Relaxed structures: SrRuCuO5

One point defect at a time was put into SrRuCuO5: Cu vacancy; Ru-on-Cu antisite; Sr vacancy. The perfect cell has 32 atoms. Its lattice was held, and the atoms relaxed.

SrRuCuO5 (C2/c), relaxed in r2SCAN:
{"group": "C2/c", "cell": {"a": 6.424, "b": 9.259, "c": 7.196, "beta": 109.74}, "sites": [["Cu", "4e", 0, 0.3144, 0.25], ["O", "4e", 0, 0.0648, 0.75], ["O", "8f", 0.0943, 0.1878, 0.0938], ["O", "8f", 0.1986, 0.442, 0.4369], ["Ru", "4a", 0, 0, 0], ["Sr", "4e", 0, 0.3386, 0.75]]}

SrRuCuO5 (C2/c), relaxed in PBEsol:
{"group": "C2/c", "cell": {"a": 6.409, "b": 9.226, "c": 7.179, "beta": 110.05}, "sites": [["Cu", "4e", 0, 0.315, 0.25], ["O", "4e", 0, 0.0651, 0.75], ["O", "8f", 0.0953, 0.1883, 0.0943], ["O", "8f", 0.1982, 0.4427, 0.4362], ["Ru", "4a", 0, 0, 0], ["Sr", "4e", 0, 0.3383, 0.75]]}

A neutral Cu vacancy in SrRuCuO5 (C2/c), 32-atom cell, relaxed in r2SCAN:
31
Lattice="-6.4232 0 -0.066 0.7119 -4.6294 6.7806 0.7119 4.6294 6.7806" pbc="T T T"
O -0.877 -0.658 1.592
O -1.755 1.737 2.718
O -3.102 -0.556 3.036
Ru -1.306 -0.055 3.324
O -6.034 0.526 3.523
O -0.867 -1.755 3.998
Sr -5.086 -1.305 5.028
Cu -1.875 -2.898 5.061
O -1.875 0.554 5.061
Sr -1.875 3.019 5.061
O 0.438 3.004 5.986
O -2.883 -1.755 6.124
O -1.115 -4.137 6.269
O -4.139 0.526 6.532
Ru -2.443 -0.055 6.797
O -0.648 -0.556 7.086
O -5.463 -2.893 7.319
O -1.994 1.737 7.404
O -4.086 4.129 7.392
Sr 0.375 1.508 8.156
Cu -3.048 2.885 8.39
Cu 0.01 -1.745 8.512
O -2.873 -0.658 8.529
Sr -3.413 -3.121 8.746
O -5.375 -0.501 9.444
O -3.998 1.736 9.517
Ru -3.679 -0.012 10.177
O -1.922 0.492 10.633
O -3.476 -1.625 10.916
O -4.374 0.732 11.808
Ru 1.353 -0.012 13.505

A neutral Cu vacancy in SrRuCuO5 (C2/c), 32-atom cell, relaxed in PBEsol:
31
Lattice="-6.4092 0 -0.0486 0.6923 -4.613 6.7496 0.6923 4.613 6.7496" pbc="T T T"
O -0.862 -0.661 1.591
O -1.759 1.726 2.708
O -3.099 -0.568 3.029
Ru -1.305 -0.049 3.317
O -6.007 0.524 3.534
O -0.866 -1.74 4.002
Cu -1.884 -2.883 5.044
Sr -5.089 -1.299 5.02
O -1.884 0.559 5.044
Sr -1.884 3.018 5.044
O 0.425 2.983 5.955
O -2.903 -1.74 6.086
O -1.119 -4.127 6.235
O -4.17 0.524 6.505
Ru -2.464 -0.049 6.771
O -0.669 -0.568 7.059
O -5.453 -2.885 7.322
O -2.009 1.726 7.38
O -4.075 4.122 7.357
Sr 0.365 1.492 8.077
Cu -3.062 2.884 8.359
Cu -0.014 -1.729 8.479
O -2.907 -0.661 8.497
Sr -3.441 -3.121 8.761
O -5.41 -0.491 9.432
O -4.032 1.728 9.467
Ru -3.708 -0.007 10.142
O -1.957 0.486 10.603
O -3.501 -1.63 10.882
O -4.397 0.736 11.769
Ru 1.324 -0.007 13.445

A neutral Ru-on-Cu antisite in SrRuCuO5 (C2/c), 32-atom cell, relaxed in r2SCAN:
32
Lattice="-6.4232 0 -0.066 0.7119 -4.6294 6.7806 0.7119 4.6294 6.7806" pbc="T T T"
O -0.57 -0.605 1.709
O -1.63 1.737 2.74
O -3.122 -0.535 2.936
Ru -1.372 -0.016 3.349
O -5.83 0.588 3.793
O -0.909 -1.706 4.04
Sr -5.086 -1.59 5.028
Ru -5.086 1.681 5.028
Cu -1.875 -2.94 5.061
O -1.875 0.656 5.061
Sr -1.875 3.165 5.061
O -2.84 -1.706 6.081
O 0.323 2.804 6.113
O -4.342 0.588 6.262
O -1.061 -4.113 6.371
Ru -5.676 -4.56 6.747
Ru -2.377 -0.016 6.773
O -3.907 4.054 7.051
O -0.627 -0.535 7.185
O -5.281 -2.841 7.364
O -2.119 1.737 7.382
Sr -2.993 -3.144 8.232
O -3.179 -0.605 8.412
Cu -3.165 2.923 8.384
Cu 0.127 -1.706 8.518
Sr -0.044 1.485 8.67
O -4.179 1.788 9.471
O 0.869 -0.575 9.851
Ru -3.785 0.069 10.089
O -1.976 0.516 10.53
O -3.361 -1.825 10.789
O -4.374 0.598 11.808

A neutral Ru-on-Cu antisite in SrRuCuO5 (C2/c), 32-atom cell, relaxed in PBEsol:
32
Lattice="-6.4092 0 -0.0486 0.6923 -4.613 6.7496 0.6923 4.613 6.7496" pbc="T T T"
O -0.577 -0.605 1.703
O -1.642 1.74 2.725
O -3.122 -0.519 2.929
Ru -1.369 -0.01 3.34
O -5.849 0.579 3.793
O -0.913 -1.699 4.034
Cu -1.884 -2.936 5.044
Sr -5.089 -1.6 5.02
O -1.884 0.667 5.044
Ru -5.089 1.664 5.02
Sr -1.884 3.155 5.044
O -2.856 -1.699 6.054
O 0.317 2.807 6.08
O -4.329 0.579 6.247
O -1.08 -4.101 6.346
Ru -5.681 -4.558 6.732
Ru -2.399 -0.01 6.748
O -3.91 4.04 7.038
O -0.646 -0.519 7.159
O -5.28 -2.835 7.347
O -2.127 1.74 7.363
Sr -2.99 -3.139 8.171
O -3.192 -0.605 8.385
Cu -3.18 2.914 8.371
Cu 0.104 -1.699 8.467
Sr -0.087 1.474 8.666
O -4.206 1.778 9.442
O 0.834 -0.573 9.8
Ru -3.805 0.056 10.057
O -1.996 0.512 10.491
O -3.394 -1.806 10.757
O -4.397 0.594 11.769

A neutral Sr vacancy in SrRuCuO5 (C2/c), 32-atom cell, relaxed in r2SCAN:
31
Lattice="-6.4232 0 -0.066 0.7119 -4.6294 6.7806 0.7119 4.6294 6.7806" pbc="T T T"
O -0.488 -0.642 1.686
O -2.853 -0.514 2.741
O -1.59 1.75 2.762
Ru -1.147 -0.016 3.404
O -5.893 0.618 3.691
O -0.87 -1.711 4.025
Cu -5.086 1.673 5.028
Cu -1.875 -2.858 5.061
O -1.875 0.591 5.061
Sr -1.875 3.149 5.061
O -2.879 -1.711 6.097
O 0.361 2.876 6.166
O -1.003 -4.07 6.319
O -4.28 0.618 6.364
Ru -5.653 -4.616 6.718
Ru -2.603 -0.016 6.717
O -3.864 4.103 7.087
O -0.896 -0.514 7.38
O -2.16 1.75 7.359
O -5.33 -2.963 7.463
Sr -3.038 -3.125 8.379
Cu 0.075 -1.734 8.412
O -3.261 -0.642 8.435
Sr 0.001 1.504 8.523
Cu -3.113 2.896 8.49
O -4.131 1.666 9.373
O 0.826 -0.526 9.815
Ru -3.808 0.013 10.118
O -2.034 0.56 10.583
O -3.398 -1.754 10.736
O -4.374 0.515 11.808

A neutral Sr vacancy in SrRuCuO5 (C2/c), 32-atom cell, relaxed in PBEsol:
31
Lattice="-6.4092 0 -0.0486 0.6923 -4.613 6.7496 0.6923 4.613 6.7496" pbc="T T T"
O -0.516 -0.642 1.682
O -2.886 -0.495 2.744
O -1.611 1.749 2.741
Ru -1.172 -0.008 3.384
O -5.907 0.62 3.704
O -0.894 -1.706 4.004
Cu -1.884 -2.857 5.044
O -1.884 0.589 5.044
Cu -5.089 1.662 5.02
Sr -1.884 3.13 5.044
O -2.875 -1.706 6.084
O 0.332 2.86 6.136
O -1.033 -4.065 6.291
O -4.271 0.62 6.336
Ru -5.668 -4.606 6.702
Ru -2.597 -0.008 6.704
O -3.882 4.083 7.078
O -0.882 -0.495 7.344
O -2.157 1.749 7.347
O -5.341 -2.956 7.452
Sr -3.052 -3.112 8.325
Cu 0.061 -1.718 8.378
O -3.252 -0.642 8.406
Sr -0.024 1.501 8.513
Cu -3.137 2.895 8.46
O -4.145 1.657 9.337
O 0.806 -0.53 9.759
Ru -3.817 0.007 10.087
O -2.044 0.548 10.547
O -3.408 -1.753 10.701
O -4.397 0.507 11.769
